Computed properties of Rb2CaMgAs2 (P-4m2)

This crystal was modelled from Rb2CaMgSb2 (P-4m2) by replacing Sb by As.

We optimised the atoms and lattice with plane-wave r2SCAN in our DFT code, keeping the symmetry. We then ran the hybrid HSE06 (VASP) on the result. For comparison we relaxed it with PBEsol (our DFT code) and AM05+SOC (VASP).

Computing times, on virtual CPUs of a shared AMD EPYC server
Method | k-points | One run
r2SCAN (our DFT code) | 6×6×3 | 33 s on 1 CPU
PBEsol (our DFT code) | 6×6×3 | 18 s on 1 CPU
AM05+SOC (VASP) | 6×6×3 | not given
DD-r2SCANH (VASP) | 3×3×2 | not given
HSE06 (VASP) | 3×3×2 | not given
One run is the wall time to compute the 6-atom cell from scratch, at fixed geometry with those k-points, plus any analysis of its bands, orbitals and charges, which differs between methods. One run of DD-r2SCANH (VASP) leaves out the run for its permittivity. Semilocal runs correct the energies, forces and stresses of HSE06 (VASP) for a coarse k-mesh, and a single run's time leaves them out.

The HSE06 k-mesh is coarse, which can put its gap about 0.05 eV off.

{"space_group": "P-4m2 (No. 115)", "abc_angstrom": [4.86, 4.86, 8.054], "angles": [90, 90, 90], "sites": [["Mg", "1b", 0.5, 0.5, 0], ["Ca", "1a", 0, 0, 0], ["Rb", "2g", 0, 0.5, 0.3641], ["As", "2g", 0.5, 0, 0.1867]]}

Property | Method and value
Band gap (eV) | r2SCAN gives 1.61, HSE06 gives 1.79, PBEsol gives 1.15, AM05+SOC gives 1.10
Formation energy (eV/atom) | r2SCAN gives −0.926, PBEsol gives −0.752, AM05+SOC gives −0.707
Volume per atom (Å³) | r2SCAN gives 31.70, PBEsol gives 30.84, AM05+SOC gives 31.49
Mean static permittivity | r2SCAN gives 11.1
Bulk modulus (GPa) | PBEsol gives 25
Harmonic-mean electron mass (m_e) | r2SCAN gives 0.187, HSE06 gives 0.176, PBEsol gives 0.155
Mean electronic permittivity | r2SCAN gives 5.66
Shear modulus (GPa) | PBEsol gives 15
Debye temperature from elasticity (K) | PBEsol gives 217
Highest TO phonon at Γ (cm⁻¹) | r2SCAN gives 251, PBEsol gives 247

In r2SCAN the gap is indirect; the valence edge is mainly As p; the conduction edge is mainly Rb s and As s. The hybrid DD-r2SCANH in the program VASP disagrees on the band gap, giving 2.39 eV.

At 0 K, r2SCAN finds no imaginary vibration at the zone centre.